Relaxed structures: Ca2MgSe3

In Ca2MgSe3, every Ca atom was replaced by Sr, Cd or Pb. Each began in the structure of Ca2MgSe3, and the atoms and the lattice relaxed within its symmetry.

Ca2MgSe3 (Immm), relaxed in HSE06 (VASP):
{"group": "Immm", "cell": {"a": 4.074, "b": 5.843, "c": 12.247}, "sites": [["Ca", "4i", 0, 0, 0.3324], ["Mg", "2a", 0, 0, 0], ["Se", "2d", 0, 0.5, 0], ["Se", "4j", 0, 0.5, 0.3455]]}

Ca2MgSe3 (Immm), relaxed in SCAN+rVV10 (VASP):
{"group": "Immm", "cell": {"a": 4.065, "b": 5.827, "c": 12.206}, "sites": [["Ca", "4i", 0, 0, 0.3321], ["Mg", "2a", 0, 0, 0], ["Se", "2d", 0, 0.5, 0], ["Se", "4j", 0, 0.5, 0.3453]]}

Sr2MgSe3 (Immm), unstable to distortion according to a learned potential, relaxed in PBEsol (Quantum ESPRESSO):
{"group": "Immm", "cell": {"a": 4.184, "b": 6.067, "c": 12.597}, "sites": [["Mg", "2a", 0, 0, 0], ["Se", "2d", 0, 0.5, 0], ["Se", "4j", 0, 0.5, 0.3517], ["Sr", "4i", 0, 0, 0.331]]}

Sr2MgSe3 (Immm), unstable to distortion according to a learned potential, relaxed in SCAN+rVV10 (VASP):
{"group": "Immm", "cell": {"a": 4.2, "b": 6.115, "c": 12.682}, "sites": [["Mg", "2a", 0, 0, 0], ["Se", "2d", 0, 0.5, 0], ["Se", "4j", 0, 0.5, 0.3526], ["Sr", "4i", 0, 0, 0.3309]]}

Cd2MgSe3 (Immm), relaxed in HSE06 (VASP):
{"group": "Immm", "cell": {"a": 3.974, "b": 5.619, "c": 11.934}, "sites": [["Cd", "4i", 0, 0, 0.3322], ["Mg", "2a", 0, 0, 0], ["Se", "2d", 0, 0.5, 0], ["Se", "4j", 0, 0.5, 0.3396]]}

Cd2MgSe3 (Immm), relaxed in r2SCAN (VASP):
{"group": "Immm", "cell": {"a": 3.978, "b": 5.622, "c": 11.942}, "sites": [["Cd", "4i", 0, 0, 0.3322], ["Mg", "2a", 0, 0, 0], ["Se", "2d", 0, 0.5, 0], ["Se", "4j", 0, 0.5, 0.3395]]}

Cd2MgSe3 (Immm), relaxed in SCAN+rVV10 (VASP):
{"group": "Immm", "cell": {"a": 3.96, "b": 5.599, "c": 11.884}, "sites": [["Cd", "4i", 0, 0, 0.3316], ["Mg", "2a", 0, 0, 0], ["Se", "2d", 0, 0.5, 0], ["Se", "4j", 0, 0.5, 0.3395]]}

Pb2MgSe3 (Immm), relaxed in HSE06 (VASP):
{"group": "Immm", "cell": {"a": 4.144, "b": 6.039, "c": 12.704}, "sites": [["Mg", "2a", 0, 0, 0], ["Pb", "4i", 0, 0, 0.3324], ["Se", "2d", 0, 0.5, 0], ["Se", "4j", 0, 0.5, 0.3558]]}

Pb2MgSe3 (Immm), relaxed in PBEsol (Quantum ESPRESSO):
{"group": "Immm", "cell": {"a": 4.124, "b": 5.98, "c": 12.559}, "sites": [["Mg", "2a", 0, 0, 0], ["Pb", "4i", 0, 0, 0.3312], ["Se", "2d", 0, 0.5, 0], ["Se", "4j", 0, 0.5, 0.3545]]}

Pb2MgSe3 (Immm), relaxed in r2SCAN (VASP):
{"group": "Immm", "cell": {"a": 4.145, "b": 6.049, "c": 12.738}, "sites": [["Mg", "2a", 0, 0, 0], ["Pb", "4i", 0, 0, 0.3319], ["Se", "2d", 0, 0.5, 0], ["Se", "4j", 0, 0.5, 0.3561]]}

Pb2MgSe3 (Immm), relaxed in SCAN+rVV10 (VASP):
{"group": "Immm", "cell": {"a": 4.123, "b": 6.01, "c": 12.668}, "sites": [["Mg", "2a", 0, 0, 0], ["Pb", "4i", 0, 0, 0.332], ["Se", "2d", 0, 0.5, 0], ["Se", "4j", 0, 0.5, 0.3561]]}

Cd2MgSe3 (Immm), held on the lattice of Ca2MgSe3, relaxed in HSE06 (VASP):
{"group": "Immm", "cell": {"a": 4.074, "b": 5.843, "c": 12.247}, "sites": [["Cd", "4i", 0, 0, 0.3329], ["Mg", "2a", 0, 0, 0], ["Se", "2d", 0, 0.5, 0], ["Se", "4j", 0, 0.5, 0.3388]]}

Cd2MgSe3 (Immm), held on the lattice of Ca2MgSe3, relaxed in PBEsol (Quantum ESPRESSO):
{"group": "Immm", "cell": {"a": 4.043, "b": 5.782, "c": 12.132}, "sites": [["Cd", "4i", 0, 0, 0.3326], ["Mg", "2a", 0, 0, 0], ["Se", "2d", 0, 0.5, 0], ["Se", "4j", 0, 0.5, 0.3372]]}

Cd2MgSe3 (Immm), held on the lattice of Ca2MgSe3, relaxed in r2SCAN (VASP):
{"group": "Immm", "cell": {"a": 4.076, "b": 5.847, "c": 12.254}, "sites": [["Cd", "4i", 0, 0, 0.3329], ["Mg", "2a", 0, 0, 0], ["Se", "2d", 0, 0.5, 0], ["Se", "4j", 0, 0.5, 0.3387]]}

Cd2MgSe3 (Immm), held on the lattice of Ca2MgSe3, relaxed in SCAN+rVV10 (VASP):
{"group": "Immm", "cell": {"a": 4.065, "b": 5.827, "c": 12.206}, "sites": [["Cd", "4i", 0, 0, 0.333], ["Mg", "2a", 0, 0, 0], ["Se", "2d", 0, 0.5, 0], ["Se", "4j", 0, 0.5, 0.3385]]}
